Monoclinic Cd3MnFeO5 from first principles

The starting structure is that of Mg3Fe2O5 (Cm), with the Fe on one of its sites replaced by Mn, and Mg replaced by Cd.

Method
VASP relaxed the atoms and the lattice in PBE+U, with PBE PAW potentials (O, Mn_pv, Fe_pv, Cd), a 520 eV cutoff, Gaussian smearing of 0.05 eV, U = 3.9 eV on Mn d, U = 5.3 eV on Fe d and 4×4×3 k-points along the computed cell's own vectors. r2SCAN was run once at that geometry, with no U, from the same starting spins. The spins are collinear and spin–orbit coupling is left out, so no moment has an orbital part. An atom's moment is the part within a sphere round it, so the atoms' moments needn't add up to the cell's. In a test, such moments on V to Ni lay typically 0.2 to 0.4 μB from measured ordered moments. In a test, a search of spin orders like the one below ended with antiparallel spins for three in four known antiferromagnets, and with parallel ones for seven in eight ferromagnets.

Computing times, on virtual CPUs of a shared Intel Xeon server
Method | k-points | Work | Runs | Total CPU time
PBE+U (VASP) | 4×4×3 | 1 cell of 20 atoms, relaxed | 8 | 4.7 h
r2SCAN (VASP) | 4×4×3 | 1 cell of 20 atoms, fixed geometry | 1 | 89 min
A total includes any relaxation, mostly from another method's geometry, and further runs for band edges, spin states, other properties or references, whose cells and meshes can differ.

In a metal, r2SCAN tends to overstate moments. The PBE+U formation energy is against the pure elements, each relaxed by the same method but with no U on Mn or Fe. It includes the fitted corrections of Wang et al. (2021) that the Materials Project uses: −0.687 eV for each O, −1.668 eV for each Mn and −2.256 eV for each Fe. In a test on known compounds, such values lay typically 0.05 eV per atom from measured enthalpies, and over 0.18 in one case of ten. It doesn't show whether the crystal is stable against other compounds.

Results
Net spin moment of the 20-atom cell: PBE+U gives 0.00 μB, r2SCAN gives 0.00 μB
Formation energy: PBE+U gives −1.480 eV/atom
Volume: PBE+U gives 12.66 Å³ per atom

In PBE+U the state given has antiparallel spins that cancel, and no gap or one of under 0.1 eV. Its spins started with sizes of 5 μB on Mn and 5 μB on Fe. The cell was doubled to hold this order. The crystal was first relaxed from a start with parallel spins, and two other patterns of signs were then tried at that geometry. The lower lay 12 meV per atom of Fe or Mn below the first state, so it was relaxed in its turn and is the one given. The first had parallel spins, with a net moment of 17.96 μB for this cell. An order that wasn't tried may lie lower. The relaxation kept the symmetry of the atoms and their starting spins. Any distortions of under 0.02 Å were then averaged out.

Structure
The crystal is monoclinic (Cm). Its 20-atom cell in fractional coordinates:
a, b, c = 5.664, 5.738, 8.682 Å; α, β, γ = 71.09°, 71.87°, 80.82°
O 0.7266 0.9508 0.8387
O 0.2386 0.2397 0.7392
O 0.2613 0.6505 0.9559
O 0.7514 0.5483 0.6498
O 0.2642 0.8635 0.5638
O 0.2266 0.4508 0.3387
O 0.7386 0.7397 0.2392
O 0.7613 0.1505 0.4559
O 0.2514 0.0483 0.1498
O 0.7642 0.3635 0.0638
Mn 0.9944 0.2018 0.5981
Mn 0.4944 0.7018 0.0981
Fe 0.4994 0.902 0.7007
Fe 0.9994 0.402 0.2007
Cd 0.4952 0.4993 0.4972
Cd 0.4959 0.3029 0.8994
Cd 0.0021 0.6016 0.8019
Cd 0.9952 0.9993 0.9972
Cd 0.9959 0.8029 0.3994
Cd 0.5021 0.1016 0.3019

Spin moments in μB, in the same order of atoms:
PBE+U: −0.02 0.00 −0.01 0.00 0.00 0.02 0.00 0.01 0.00 0.00 4.60 −4.60 −3.73 3.73 0.01 0.00 −0.01 −0.01 0.00 0.01
r2SCAN: −0.05 −0.01 −0.02 0.00 −0.03 0.05 0.01 0.02 0.00 0.03 4.51 −4.51 −3.68 3.68 0.01 0.01 −0.01 −0.01 −0.01 0.01